Crystal record: ZnIn2SnO6 (R-3)

This crystal was built from ZnIn2GeO6 (R-3; itself made from LaAlO3 by substitution) by replacing Ge by Sn.

How was it computed?
We optimised the atoms and lattice with plane-wave PBE in VASP, keeping the symmetry. For comparison we relaxed it with the machine-learned potential SevenNet-l3i5.

Computing times, on virtual CPUs of a shared server
Method | k-points | One run
PBE (VASP) | 6×6×6 | 4.9 min on 1 CPU
SevenNet-l3i5 | n/a | under 1 s on 1 CPU
One run is the wall time to compute the 10-atom cell from scratch, at fixed geometry with those k-points, plus any analysis of its bands, orbitals and charges, which differs between methods.

Where are the atoms?
The crystal is trigonal (R-3). Its primitive cell in JSON:
{"lattice_angstrom": [[2.7514, -1.5885, -4.9346], [-2.7514, -1.5885, -4.9346], [0.0, 3.1771, -4.9346]], "species": ["O", "O", "O", "O", "O", "O", "Zn", "Sn", "In", "In"], "fractional": [[0.7825, 0.1168, 0.3719], [0.3719, 0.7825, 0.1168], [0.1168, 0.3719, 0.7825], [0.2175, 0.8832, 0.6281], [0.8832, 0.6281, 0.2175], [0.6281, 0.2175, 0.8832], [0.5, 0.5, 0.5], [0.0, 0.0, 0.0], [0.7919, 0.7919, 0.7919], [0.2081, 0.2081, 0.2081]]}

What does the calculation predict?
Property | Method and value
Band gap (eV) | PBE gives 0.97
Formation energy (eV/atom) | PBE gives −1.471, SevenNet-l3i5 gives −1.474
Volume per atom (Å³) | PBE gives 12.94, SevenNet-l3i5 gives 12.94
Bulk modulus (GPa) | SevenNet-l3i5 gives 122

In PBE the gap is direct; the valence edge is mainly O p; the conduction edge is mainly O s, In s and Sn s.

What is known of its stability?
At 0 K, SevenNet-l3i5 finds no imaginary vibration in a supercell of 80 atoms.